Relaxed structures from a DFT study of interstitial As in SiO2 (P3221)

They can include metastable forms and reference structures, such as a clean host or a free molecule. Learned potentials proposed many of the starting structures, and made any amorphous part.

A periodic cell (AsO48Si24, charge -3), relaxed in r2SCAN:
73
Lattice="-4.9196 -8.521 0 -9.8392 0 0 0 0 -10.8317" pbc="T T T"
Si -13.176 -5.845 -10.828
Si -6.215 -1.921 -10.772
O -6.867 -5.956 -10.193
O -11.679 -5.673 -10.231
O -4.787 -1.579 -10.105
O -9.719 -2.654 -9.934
O -9.335 -6.624 -9.611
O -7.094 -2.61 -9.593
O -2.283 -2.489 -9.624
O -4.181 -6.333 -9.541
Si -5.773 -6.76 -9.254
Si -10.816 -6.348 -9.05
Si -3.716 -2.151 -9.031
Si -8.554 -2.415 -8.926
O -11.459 -7.718 -8.46
O -6.505 -7.968 -8.388
O -4.314 -3.506 -8.388
O -8.524 -0.953 -8.182
O -5.842 -5.666 -7.902
O -3.598 -1.025 -7.852
O -10.769 -5.296 -7.832
O -8.708 -3.541 -7.764
Si -12.411 -8.507 -7.412
Si -5.067 -4.418 -7.3
Si -7.501 -8.448 -7.241
Si -9.948 -4.205 -6.993
O -8.361 -7.242 -6.58
O -13.249 -7.464 -6.518
O -6.095 -3.463 -6.482
O -11.009 -3.081 -6.532
O -6.566 -0.867 -6.429
O -3.938 -4.912 -6.224
O -1.703 -0.568 -6.037
O -9.325 -4.938 -5.71
Si -6.094 -2.144 -5.56
Si -13.43 -6.272 -5.44
Si -1.198 -1.943 -5.381
Si -8.665 -6.343 -5.269
O -4.609 -1.854 -5.025
O -9.535 -1.768 -4.825
O -12.082 -6.053 -4.6
O -7.309 -5.939 -4.499
O -9.742 -7.126 -4.365
O -4.781 -6.661 -4.436
O -7.082 -2.414 -4.314
O -2.182 -2.404 -4.203
Si -3.687 -2.036 -3.69
Si -8.541 -2.261 -3.635
Si -11.081 -6.76 -3.512
Si -6.114 -6.476 -3.544
O -9.013 -3.691 -3.058
O -6.55 -7.909 -3.017
O -4.225 -3.386 -2.974
O -11.77 -8.055 -2.882
O -3.719 -0.669 -2.893
O -8.575 -1.201 -2.455
O -10.662 -5.631 -2.447
O -5.838 -5.348 -2.4
Si -9.835 -4.387 -1.836
Si -5.041 -4.072 -1.774
Si -2.506 -0.133 -1.776
Si -12.883 -8.446 -1.582
O -13.041 -6.804 -1.273
O -6.074 -2.996 -1.152
O -10.825 -3.378 -1.142
O -2.538 -1.602 -1.077
O -8.345 -7.505 -1.025
O -8.75 -4.951 -0.783
O -4.034 -4.504 -0.581
O -6.91 -0.576 -0.474
As -5.325 -8.461 -0.338
Si -1.238 -2.122 -0.06
Si -8.303 -6.281 0

A periodic cell (AsO48Si24, charge -1), relaxed in r2SCAN:
73
Lattice="-4.9196 -8.521 0 -9.8392 0 0 0 0 -10.8317" pbc="T T T"
Si -13.402 -6.288 -10.822
O -6.995 -6.761 -10.529
O -11.951 -5.973 -10.195
O -4.537 -1.849 -10.175
O -9.506 -1.457 -10.183
O -9.515 -6.911 -9.75
O -2.065 -2.487 -9.74
O -7.079 -2.166 -9.681
O -4.543 -6.827 -9.641
Si -6.096 -6.85 -9.175
Si -10.909 -6.474 -9.049
Si -3.493 -2.309 -9.03
Si -8.54 -2.023 -9.017
O -9.116 -3.413 -8.522
O -11.509 -7.805 -8.359
As -6.737 -4.844 -8.356
O -6.45 -8.128 -8.271
O -3.933 -3.708 -8.34
O -10.696 -5.338 -7.964
O -3.486 -1.214 -7.85
O -8.442 -1.006 -7.763
Si -12.442 -8.35 -7.166
Si -9.706 -4.268 -7.201
O -8.055 -5.088 -7.12
Si -4.978 -4.059 -7.135
Si -2.595 -0.081 -7.124
O -10.716 -3.004 -6.724
O -8.485 -7.46 -6.571
O -13.406 -7.198 -6.585
O -5.73 -2.726 -6.611
O -4.182 -4.752 -5.912
O -1.743 -0.685 -5.896
O -6.6 -0.369 -5.945
O -9.643 -4.893 -5.631
Si -8.572 -6.152 -5.548
Si -10.992 -2.12 -5.428
Si -6.018 -1.756 -5.368
Si -3.637 -6.166 -5.338
O -7.113 -5.936 -4.819
O -12.023 -5.99 -4.702
O -9.644 -1.825 -4.586
O -4.614 -1.597 -4.611
O -2.248 -2.788 -4.422
O -7.085 -2.431 -4.364
O -9.453 -6.898 -4.304
O -4.674 -6.726 -4.232
Si -10.879 -6.517 -3.68
Si -6.171 -6.513 -3.652
Si -3.613 -2.424 -3.654
Si -8.483 -2.279 -3.577
O -6.693 -7.93 -3.078
O -11.479 -7.877 -3.029
O -4.28 -3.762 -3.041
O -8.806 -3.692 -2.886
O -10.77 -5.402 -2.493
O -6.117 -5.47 -2.404
O -3.355 -1.46 -2.406
O -8.355 -1.162 -2.416
Si -2.611 -0.136 -1.912
Si -12.334 -8.51 -1.837
Si -9.783 -4.347 -1.787
Si -5.149 -4.332 -1.797
O -8.674 -7.666 -1.337
O -13.284 -7.412 -1.138
O -10.635 -3.179 -1.073
O -6.019 -3.164 -1.093
O -1.594 -0.661 -0.778
O -6.368 -0.579 -0.757
O -8.863 -5.1 -0.689
O -4.17 -4.949 -0.661
Si -8.532 -6.582 -0.15
Si -10.873 -1.967 -0.033
Si -5.999 -1.953 -0.008

A periodic cell (AsO48Si24, charge +1), relaxed in r2SCAN:
73
Lattice="-4.9196 -8.521 0 -9.8392 0 0 0 0 -10.8317" pbc="T T T"
Si -8.49 -6.241 -10.792
Si -3.46 -5.917 -10.821
Si -11.123 -2.541 -10.822
As -5.224 -8.208 -10.713
O -11.843 -5.797 -10.187
O -9.667 -2.502 -10.165
O -4.646 -1.782 -10.232
O -7.129 -5.678 -10.106
O -2.347 -2.879 -9.683
O -7.085 -2.563 -9.72
O -9.489 -6.729 -9.621
O -4.517 -6.272 -9.604
Si -10.943 -6.452 -8.987
Si -6.07 -6.212 -9.025
Si -8.526 -2.465 -9.014
Si -3.701 -2.284 -9.032
O -6.428 -7.773 -8.631
O -11.625 -7.815 -8.465
O -4.372 -3.459 -8.184
O -8.774 -3.76 -8.094
O -8.576 -1.133 -8.088
O -3.367 -1.029 -8.092
O -10.845 -5.384 -7.789
O -6.09 -5.35 -7.687
Si -7.356 -8.439 -7.42
Si -7.662 -0.008 -7.365
Si -9.885 -4.309 -7.058
Si -5.169 -4.211 -7.007
O -8.259 -7.278 -6.771
O -13.562 -7.426 -6.7
O -10.802 -3.099 -6.525
O -1.511 -0.554 -6.274
O -6.152 -3.21 -6.24
O -6.727 -0.651 -6.214
O -4.127 -4.908 -5.996
O -9.1 -4.983 -5.821
Si -13.482 -6.359 -5.481
Si -1.108 -1.894 -5.468
Si -8.477 -6.413 -5.419
Si -6.174 -1.879 -5.332
O -11.953 -6.26 -4.982
O -4.679 -1.551 -4.816
O -9.56 -1.587 -4.71
O -7.081 -6.214 -4.647
O -9.525 -7.156 -4.428
O -2.214 -2.312 -4.373
O -4.561 -6.847 -4.236
O -7.106 -2.169 -4.049
Si -10.95 -6.716 -3.813
Si -3.664 -2.135 -3.704
Si -5.994 -6.622 -3.532
Si -8.612 -2.067 -3.498
O -4.219 -3.546 -3.147
O -11.579 -7.939 -2.97
O -9.087 -3.491 -2.934
O -6.434 -8.004 -2.795
O -10.781 -5.503 -2.784
O -5.902 -5.439 -2.432
O -3.557 -1.12 -2.443
O -8.65 -0.979 -2.275
Si -9.995 -4.389 -1.966
Si -5.055 -4.168 -1.917
Si -12.466 -8.444 -1.739
Si -2.543 -0.11 -1.721
O -11.149 -3.494 -1.267
O -6.035 -3.073 -1.251
O -13.321 -7.211 -1.028
O -8.279 -7.513 -0.929
O -9.077 -5.029 -0.819
O -3.993 -4.637 -0.769
O -1.666 -1.033 -0.612
O -6.625 -0.58 -0.603
Si -6.107 -2.005 -0.04

A periodic cell (AsO48Si24, charge +3), relaxed in r2SCAN:
73
Lattice="-4.9196 -8.521 0 -9.8392 0 0 0 0 -10.8317" pbc="T T T"
Si -8.594 -6.184 -10.8
O -12.027 -5.845 -10.206
O -4.745 -1.729 -10.173
O -9.721 -2.088 -10.096
O -7.251 -5.738 -9.999
O -2.38 -2.792 -9.89
As -9.809 -0.024 -9.922
O -4.746 -6.448 -9.77
O -9.629 -6.762 -9.718
O -7.132 -2.676 -9.695
Si -11.06 -6.475 -9.052
Si -3.713 -2.318 -9.093
Si -8.528 -2.512 -8.968
Si -6.177 -6.21 -8.947
O -6.377 -7.861 -8.591
O -11.704 -7.864 -8.541
O -4.274 -3.611 -8.335
O -8.96 -3.787 -8.162
O -8.625 -1.06 -8.16
O -3.329 -1.139 -8.07
O -10.961 -5.445 -7.825
O -6.039 -5.368 -7.631
Si -12.54 -8.503 -7.319
Si -2.47 -0.021 -7.338
Si -10.025 -4.379 -7.065
Si -5.032 -4.219 -7.044
O -8.284 -7.341 -6.779
O -13.539 -7.424 -6.675
O -10.924 -3.165 -6.528
O -5.932 -3.117 -6.33
O -6.678 -0.667 -6.236
O -1.482 -0.6 -6.234
O -3.99 -4.892 -6.034
O -9.146 -5.033 -5.894
Si -13.412 -6.338 -5.457
Si -8.488 -6.428 -5.426
Si -10.923 -1.963 -5.448
Si -6.03 -1.853 -5.337
O -11.889 -6.302 -4.945
O -7.045 -6.205 -4.761
O -9.448 -1.739 -4.844
O -4.575 -1.443 -4.755
O -9.478 -7.107 -4.329
O -2.133 -2.302 -4.282
O -4.522 -6.771 -4.226
O -6.986 -2.218 -4.098
Si -10.923 -6.699 -3.721
Si -5.989 -6.554 -3.601
Si -8.512 -2.168 -3.601
Si -3.588 -2.089 -3.635
O -4.224 -3.486 -3.145
O -8.946 -3.611 -3.031
O -11.562 -7.909 -2.852
O -6.393 -7.923 -2.825
O -10.809 -5.459 -2.696
O -5.988 -5.361 -2.51
O -8.646 -1.073 -2.395
O -3.4 -1.153 -2.299
Si -9.946 -4.315 -2.002
Si -5.107 -4.133 -1.972
Si -12.554 -8.517 -1.761
Si -7.394 -8.5 -1.728
O -10.984 -3.197 -1.407
O -6.059 -3.056 -1.245
O -13.519 -7.393 -0.978
O -8.234 -7.361 -1.001
O -4.063 -4.699 -0.843
O -9.141 -4.877 -0.716
O -1.497 -0.686 -0.479
O -6.846 -0.65 -0.509
Si -3.59 -6.002 -0.098
Si -11.148 -2.324 -0.115
Si -6.17 -2.03 -0.016

A periodic cell (AsO48Si24, charge -2, atomic moments summing to 0.5 μB), relaxed in r2SCAN:
73
Lattice="-4.9196 -8.521 0 -9.8392 0 0 0 0 -10.8317" pbc="T T T"
Si -6.154 -1.944 -10.778
O -6.87 -6.075 -10.318
O -11.663 -5.655 -10.243
O -4.72 -1.648 -10.115
O -9.677 -2.737 -9.952
O -9.341 -6.608 -9.576
O -4.203 -6.241 -9.567
O -7.06 -2.614 -9.614
O -2.24 -2.506 -9.642
Si -5.779 -6.695 -9.252
Si -10.831 -6.324 -9.031
Si -3.659 -2.173 -9.009
Si -8.516 -2.454 -8.929
O -11.518 -7.682 -8.473
O -6.442 -7.931 -8.378
O -4.233 -3.505 -8.301
O -8.523 -0.985 -8.197
O -5.934 -5.563 -7.992
O -3.538 -1.002 -7.884
O -10.773 -5.281 -7.808
O -8.677 -3.57 -7.764
Si -12.454 -8.489 -7.424
Si -7.461 -8.423 -7.252
Si -5.127 -4.386 -7.29
Si -9.919 -4.208 -6.975
O -8.331 -7.22 -6.604
O -13.344 -7.474 -6.544
O -6.19 -3.411 -6.547
O -10.961 -3.062 -6.517
O -6.58 -0.803 -6.427
O -4.144 -4.971 -6.125
O -1.687 -0.54 -6.027
O -9.276 -4.931 -5.69
Si -6.13 -2.111 -5.606
Si -3.703 -6.34 -5.407
Si -1.167 -1.916 -5.381
Si -8.674 -6.367 -5.276
O -4.598 -1.909 -5.146
O -9.529 -1.714 -4.785
O -12.176 -6.08 -4.601
O -9.799 -7.149 -4.436
O -4.834 -6.836 -4.359
O -7.354 -6.096 -4.39
O -7.058 -2.345 -4.308
O -2.178 -2.372 -4.212
Si -3.724 -2.12 -3.809
Si -11.101 -6.726 -3.557
Si -8.512 -2.195 -3.612
Si -6.131 -6.556 -3.442
O -8.955 -3.628 -3.027
O -4.238 -3.435 -3.042
O -3.874 -0.758 -2.966
O -11.684 -8.031 -2.856
O -6.539 -7.928 -2.697
O -10.664 -5.556 -2.541
O -5.828 -5.379 -2.37
O -8.553 -1.12 -2.436
Si -9.838 -4.347 -1.868
Si -2.833 -0.149 -1.877
Si -5.029 -4.087 -1.801
Si -12.742 -8.429 -1.575
O -13.047 -6.809 -1.276
O -10.845 -3.323 -1.196
O -6.048 -3.004 -1.175
O -8.518 -7.531 -1.033
O -2.417 -1.4 -1.019
O -8.795 -4.963 -0.799
O -3.974 -4.469 -0.638
O -6.759 -0.562 -0.494
Si -8.369 -6.292 -0.01
Si -13.155 -5.811 -0.017
Si -11.02 -2.13 -0.045
As -0.087 -0.106 -0.047

A periodic cell (AsO48Si24, atomic moments summing to 0.6 μB), relaxed in r2SCAN:
73
Lattice="-4.9196 -8.521 0 -9.8392 0 0 0 0 -10.8317" pbc="T T T"
Si -8.48 -6.251 -10.785
Si -11.18 -2.402 -10.829
O -9.701 -2.326 -10.216
O -4.714 -1.73 -10.179
O -7.089 -5.802 -10.121
O -11.761 -5.63 -10.107
O -4.331 -6.391 -9.664
O -7.133 -2.588 -9.736
O -9.48 -6.741 -9.608
O -2.348 -2.638 -9.623
Si -5.99 -6.6 -9.186
Si -8.576 -2.421 -9.057
Si -10.917 -6.419 -8.959
Si -3.772 -2.239 -8.969
O -11.631 -7.788 -8.488
O -6.577 -7.933 -8.407
O -4.334 -3.563 -8.279
O -8.886 -3.717 -8.163
O -8.588 -1.089 -8.143
O -5.929 -5.589 -7.862
O -3.615 -1.07 -7.874
O -10.813 -5.437 -7.685
Si -7.615 -0.04 -7.387
Si -7.546 -8.468 -7.258
Si -5.137 -4.4 -7.157
Si -9.914 -4.265 -7.046
O -8.401 -7.237 -6.665
O -13.476 -7.527 -6.59
O -10.872 -3.07 -6.544
O -6.14 -3.391 -6.377
O -6.641 -0.805 -6.351
O -4.076 -4.983 -6.07
O -1.76 -0.584 -6.05
O -9.065 -4.845 -5.799
Si -6.155 -2.061 -5.462
Si -13.432 -6.388 -5.444
Si -8.45 -6.278 -5.375
Si -1.186 -1.937 -5.403
O -11.917 -6.263 -4.901
O -4.67 -1.738 -4.899
O -7.012 -6.057 -4.681
O -9.596 -1.63 -4.733
O -9.416 -6.995 -4.299
O -2.203 -2.467 -4.264
O -4.554 -6.819 -4.208
O -7.136 -2.3 -4.2
Si -10.886 -6.674 -3.729
Si -3.696 -2.229 -3.71
Si -5.998 -6.574 -3.534
Si -8.586 -2.046 -3.544
O -4.246 -3.615 -3.105
O -11.363 -8 -2.966
O -6.555 -7.959 -2.893
O -9.088 -3.396 -2.822
O -10.778 -5.431 -2.725
O -3.651 -1.121 -2.521
O -8.547 -0.849 -2.451
O -5.898 -5.472 -2.346
Si -10.001 -4.326 -1.883
Si -12.403 -8.349 -1.774
Si -5.07 -4.179 -1.839
Si -2.644 -0.093 -1.815
O -6.051 -3.038 -1.256
O -12.924 -6.893 -1.247
O -11.188 -3.473 -1.181
O -8.352 -7.492 -0.996
O -9.066 -4.986 -0.755
O -4.025 -4.554 -0.654
O -1.727 -0.974 -0.741
O -6.699 -0.571 -0.576
As -5.165 -8.147 0.001
Si -13.169 -5.854 -0.012
Si -6.151 -1.984 -0.031

A periodic cell (AsO48Si24, charge +2, atomic moments summing to 0.6 μB), relaxed in r2SCAN:
73
Lattice="-4.9196 -8.521 0 -9.8392 0 0 0 0 -10.8317" pbc="T T T"
O -4.622 -1.725 -10.265
O -7.181 -5.695 -10.159
O -9.549 -2.243 -10.176
O -12.04 -5.895 -10.144
As -9.564 -0.153 -9.82
O -9.57 -6.714 -9.714
O -4.74 -6.556 -9.748
O -6.974 -2.669 -9.709
O -2.229 -2.602 -9.693
Si -3.674 -2.228 -9.058
Si -10.999 -6.456 -9.027
Si -6.223 -6.237 -9.003
Si -8.393 -2.578 -9.016
O -6.707 -7.69 -8.482
O -11.557 -7.856 -8.439
O -4.224 -3.564 -8.366
O -8.485 -1.116 -8.185
O -8.811 -3.813 -8.14
O -3.538 -1.059 -7.963
O -10.897 -5.371 -7.843
O -6.052 -5.278 -7.757
Si -7.566 -8.427 -7.291
Si -7.552 -0.001 -7.298
Si -9.964 -4.306 -7.079
Si -5.026 -4.2 -7.122
O -13.533 -7.464 -6.715
O -8.51 -7.321 -6.613
O -10.836 -3.032 -6.638
O -5.915 -3.115 -6.361
O -1.619 -0.524 -6.217
O -4.005 -4.92 -6.113
O -6.703 -0.687 -6.148
O -9.182 -4.93 -5.825
Si -13.437 -6.355 -5.51
Si -1.136 -1.889 -5.497
Si -8.542 -6.33 -5.334
Si -6.086 -1.922 -5.298
O -11.913 -6.32 -4.986
O -9.542 -1.625 -4.804
O -7.061 -6.116 -4.746
O -4.668 -1.508 -4.649
O -2.193 -2.382 -4.387
O -4.559 -6.772 -4.287
O -9.482 -6.961 -4.178
O -7.114 -2.367 -4.144
Si -11 -6.691 -3.708
Si -6.004 -6.551 -3.609
Si -8.616 -2.175 -3.595
Si -3.592 -2.165 -3.627
O -9.179 -3.588 -3.059
O -4.154 -3.587 -3.108
O -11.565 -8.002 -2.958
O -6.431 -7.939 -2.896
O -11.031 -5.469 -2.653
O -5.951 -5.403 -2.469
O -8.622 -1.104 -2.364
O -3.357 -1.218 -2.325
Si -10.087 -4.362 -1.989
Si -5.074 -4.172 -1.924
Si -12.534 -8.505 -1.782
Si -2.417 -0.057 -1.739
O -11.101 -3.323 -1.26
O -6.022 -3.02 -1.308
O -13.406 -7.263 -1.151
O -8.215 -7.475 -0.985
O -9.143 -4.985 -0.842
O -4.116 -4.691 -0.707
O -1.392 -0.76 -0.601
O -6.756 -0.614 -0.554
Si -3.596 -6.049 -0.071
Si -11.069 -2.309 -0.054
Si -6.073 -1.996 -0.069
Si -8.545 -6.229 -0.029

A periodic cell (AsO48Si24, charge +3), relaxed in r2SCAN:
73
Lattice="-4.9196 -8.521 0 -9.8392 0 0 0 0 -10.8317" pbc="T T T"
Si -6.077 -1.98 -10.825
O -11.783 -5.909 -10.461
O -9.488 -1.787 -10.273
O -4.564 -1.752 -10.32
O -6.838 -6.084 -10.229
O -9.321 -6.949 -9.832
O -2.098 -2.45 -9.657
O -7.028 -2.181 -9.516
O -4.267 -6.803 -9.409
Si -10.747 -6.439 -9.317
Si -3.587 -2.186 -9.112
Si -8.539 -2.048 -9.015
Si -5.982 -6.47 -8.941
O -11.608 -7.686 -8.697
O -4.14 -3.537 -8.421
O -6.399 -7.855 -8.258
Si -13.124 -7.63 -8.251
O -10.607 -5.315 -8.192
O -8.962 -3.233 -8.044
O -3.521 -1.044 -7.97
O -8.71 -0.648 -8.039
O -5.909 -5.314 -7.847
Si -9.906 -4.254 -7.226
Si -5.093 -4.048 -7.243
Si -2.544 -0.029 -7.224
O -13.348 -6.928 -6.812
O -6.101 -2.931 -6.664
O -8.365 -7.455 -6.497
O -11.093 -3.413 -6.512
O -9.017 -4.94 -6.084
O -1.582 -0.828 -6.148
O -4.174 -4.532 -5.983
As -8.86 -0.407 -5.751
O -7.189 -0.772 -5.686
Si -3.569 -5.908 -5.462
Si -8.526 -6.302 -5.377
Si -1.348 -2.259 -5.421
Si -6.242 -2.102 -5.296
O -11.965 -5.849 -4.79
O -9.592 -2.046 -4.808
O -7.082 -6.014 -4.727
O -4.822 -1.706 -4.677
O -4.569 -6.702 -4.449
O -9.589 -6.797 -4.266
O -7.151 -2.852 -4.192
O -2.346 -2.572 -4.243
Si -6.015 -6.549 -3.657
Si -11.038 -6.537 -3.623
Si -8.568 -2.538 -3.51
Si -3.77 -2.215 -3.543
O -6.383 -8.032 -3.127
O -11.739 -7.917 -3.145
O -9.179 -3.866 -2.935
O -4.278 -3.552 -2.816
O -8.527 -1.25 -2.544
O -3.546 -1.034 -2.493
O -5.925 -5.518 -2.428
O -10.974 -5.586 -2.315
Si -7.378 -8.519 -1.928
Si -7.586 -0.08 -1.899
Si -10.055 -4.417 -1.687
Si -5.168 -4.299 -1.702
O -8.17 -7.231 -1.375
O -13.414 -7.489 -1.11
O -10.961 -3.215 -1.133
O -6.178 -3.281 -0.964
O -6.559 -0.685 -0.826
O -1.601 -0.647 -0.727
O -9.013 -4.902 -0.539
O -4.217 -4.946 -0.54
Si -8.311 -6.289 -0.096
Si -13.273 -6.248 -0.107
Si -10.975 -2.027 -0.045

A periodic cell (AsO48Si24, charge +2, atomic moments summing to 0.6 μB), relaxed in r2SCAN:
73
Lattice="-4.9196 -8.521 0 -9.8392 0 0 0 0 -10.8317" pbc="T T T"
Si -13.347 -6.352 -10.665
Si -1.207 -1.982 -10.678
O -7.058 -5.814 -10.342
O -9.513 -1.887 -10.194
O -4.583 -1.728 -10.171
O -11.954 -6.225 -9.909
O -7.052 -2.696 -9.841
O -4.692 -6.753 -9.666
O -9.456 -6.669 -9.635
O -2.163 -2.374 -9.447
Si -6.157 -6.413 -9.104
Si -8.454 -2.379 -9.072
Si -3.666 -2.168 -8.897
Si -10.852 -6.624 -8.815
O -6.863 -7.757 -8.571
O -8.966 -3.738 -8.374
O -4.251 -3.523 -8.267
O -11.179 -8.062 -8.162
O -8.266 -1.228 -7.967
O -6.089 -5.354 -7.895
O -3.697 -1.01 -7.772
O -10.787 -5.494 -7.676
Si -7.613 -8.366 -7.279
Si -9.904 -4.253 -7.154
Si -5.148 -4.275 -7.158
Si -7.414 -0.117 -7.177
O -13.292 -7.421 -6.733
O -10.894 -3.065 -6.683
O -8.419 -7.228 -6.473
O -6.127 -3.255 -6.369
O -1.594 -0.481 -6.282
O -4.169 -4.965 -6.082
O -8.988 -4.725 -5.894
O -6.759 -0.767 -5.838
Si -1.171 -1.87 -5.618
Si -13.418 -6.355 -5.53
Si -8.477 -6.137 -5.286
Si -6.195 -2.138 -5.224
O -9.549 -1.636 -4.946
O -11.98 -6.081 -4.847
O -7.029 -5.92 -4.57
O -4.779 -1.919 -4.523
O -4.574 -6.967 -4.402
O -2.157 -2.285 -4.415
O -9.504 -6.637 -4.132
O -7.262 -2.624 -4.007
Si -5.913 -6.601 -3.609
Si -11.034 -6.547 -3.636
Si -3.521 -2.235 -3.582
Si -8.783 -2.083 -3.648
O -11.532 -7.942 -3.001
O -6.51 -7.902 -2.887
O -3.687 -3.694 -2.895
O -9.414 -3.471 -2.939
O -8.667 -0.994 -2.49
O -5.523 -5.503 -2.444
O -11.147 -5.434 -2.433
O -3.479 -1.137 -2.408
As -7.505 -3.94 -2.043
Si -4.571 -4.381 -1.767
Si -10.338 -4.245 -1.774
Si -7.545 -0.017 -1.831
Si -7.476 -8.518 -1.748
O -8.45 -7.369 -1.154
O -5.692 -3.276 -1.191
O -13.274 -7.41 -1.043
O -11.172 -3.181 -0.96
O -9.089 -4.86 -0.834
O -6.589 -0.839 -0.826
O -1.654 -0.609 -0.558
O -3.788 -4.895 -0.492
Si -8.529 -6.241 -0.021
Si -5.974 -2.075 -0.029

A periodic cell (AsO48Si24, charge +2, atomic moments summing to 0.6 μB), relaxed in r2SCAN:
73
Lattice="-4.9196 -8.521 0 -9.8392 0 0 0 0 -10.8317" pbc="T T T"
Si -8.601 -6.177 -10.799
Si -6.027 -2.022 -10.818
O -12.118 -5.766 -10.369
O -9.505 -1.741 -10.275
O -7.182 -6.05 -10.072
O -4.552 -1.808 -9.999
O -2.042 -2.764 -9.889
O -4.637 -6.627 -9.739
O -7.042 -2.491 -9.672
O -9.736 -6.463 -9.615
Si -11.253 -6.11 -9.085
Si -3.375 -2.569 -9.075
Si -8.52 -2.195 -9.08
Si -6.052 -6.477 -9.011
As -4.685 -0.111 -8.672
O -6.385 -7.931 -8.361
O -11.7 -7.519 -8.375
O -4 -3.841 -8.38
O -9.039 -3.541 -8.374
O -11.191 -4.979 -7.965
O -8.453 -1.008 -7.986
O -3.18 -1.341 -7.939
O -6.024 -5.378 -7.831
Si -12.558 -8.373 -7.237
Si -5.052 -4.266 -7.191
Si -10 -4.151 -7.238
Si -2.317 -0.084 -7.202
O -8.504 -7.632 -6.799
O -5.867 -2.955 -6.727
O -13.552 -7.358 -6.509
O -10.719 -3.006 -6.388
O -9.132 -5.122 -6.306
O -6.547 -0.483 -6.217
O -4.21 -4.85 -5.955
O -1.52 -0.548 -5.932
Si -8.613 -6.452 -5.596
Si -5.988 -1.855 -5.537
Si -3.708 -6.248 -5.32
Si -10.856 -1.916 -5.213
O -7.135 -6.262 -5
O -4.522 -1.58 -4.909
O -12.057 -6.079 -4.745
O -9.446 -1.578 -4.54
O -9.605 -6.941 -4.44
O -6.97 -2.403 -4.383
O -2.123 -2.387 -4.153
O -4.699 -6.735 -4.145
Si -10.981 -6.595 -3.661
Si -6.223 -6.498 -3.674
Si -3.644 -2.153 -3.663
Si -8.352 -2.265 -3.568
O -4.262 -3.554 -3.163
O -8.883 -3.723 -3.119
O -11.463 -7.947 -2.932
O -6.753 -7.783 -2.865
O -6.275 -5.2 -2.702
O -10.775 -5.446 -2.55
O -3.667 -1.105 -2.425
O -8.171 -1.352 -2.25
Si -9.868 -4.262 -1.956
Si -5.186 -4.22 -2.032
Si -7.653 -8.501 -1.741
Si -7.387 -0.053 -1.715
O -10.778 -3.046 -1.406
O -5.927 -3.065 -1.173
O -13.35 -7.515 -1.11
O -8.611 -7.44 -0.97
O -4.264 -4.998 -0.975
O -8.998 -4.815 -0.701
O -1.767 -0.658 -0.629
O -6.386 -0.536 -0.502
Si -3.699 -6.241 -0.158
Si -10.911 -2.034 -0.168

A periodic cell (AsO48Si24, charge +1), relaxed in r2SCAN:
73
Lattice="-4.9196 -8.521 0 -9.8392 0 0 0 0 -10.8317" pbc="T T T"
Si -8.66 -6.241 -10.632
O -9.23 -1.97 -10.369
O -4.228 -1.614 -10.389
O -4.988 -6.791 -10.132
O -12.261 -6.092 -10.132
O -7.404 -5.667 -9.669
O -6.648 -1.913 -9.664
O -9.788 -6.654 -9.566
O -1.867 -2.341 -9.623
Si -8.152 -2.157 -9.195
Si -3.377 -2.135 -9.11
Si -11.289 -6.575 -8.953
Si -6.061 -6.466 -9.021
O -3.922 -3.525 -8.491
O -11.699 -8.015 -8.397
O -6.547 -7.826 -8.361
O -9.688 -3.986 -8.284
As -7.943 -4.233 -8.114
O -5.572 -5.392 -7.951
O -8.526 -1.277 -7.868
O -3.47 -1.072 -7.897
O -11.466 -5.603 -7.653
Si -4.754 -4.167 -7.275
Si -7.472 -8.478 -7.2
Si -7.645 -0.09 -7.173
Si -10.544 -4.477 -6.972
O -8.444 -7.349 -6.587
O -5.777 -3.081 -6.63
O -13.492 -7.467 -6.512
O -11.266 -3.191 -6.356
O -3.912 -4.82 -6.089
O -6.657 -0.685 -6.056
O -1.583 -0.581 -6.073
O -9.463 -5.028 -5.899
Si -13.433 -6.258 -5.424
Si -8.618 -6.308 -5.366
Si -6 -2.006 -5.416
Si -1.161 -1.952 -5.333
O -11.941 -6.054 -4.84
O -7.157 -5.916 -4.812
O -9.465 -1.87 -4.828
O -4.591 -1.604 -4.741
O -4.663 -6.59 -4.262
O -7.017 -2.644 -4.324
O -9.501 -6.943 -4.18
O -2.091 -2.192 -4.048
Si -10.998 -6.632 -3.665
Si -8.474 -2.404 -3.651
Si -6.132 -6.35 -3.631
Si -3.603 -2.036 -3.529
O -11.65 -8.025 -3.227
O -9.073 -3.775 -3.033
O -4.107 -3.465 -2.995
O -6.652 -7.686 -2.898
O -6.079 -5.174 -2.528
O -10.93 -5.57 -2.443
O -8.357 -1.342 -2.428
O -3.581 -0.937 -2.333
Si -9.999 -4.386 -1.857
Si -5.043 -4.133 -1.877
Si -7.486 -0.075 -1.934
Si -7.384 -8.468 -1.694
O -13.361 -7.467 -1.296
O -10.909 -3.268 -1.147
O -5.891 -3 -1.11
O -6.307 -0.427 -0.877
O -4.075 -4.892 -0.843
O -1.351 -0.716 -0.827
O -8.124 -7.452 -0.669
O -9.043 -4.988 -0.696
Si -3.728 -6.314 -0.2
Si -10.764 -2.07 -0.072
Si -5.731 -1.728 -0.131
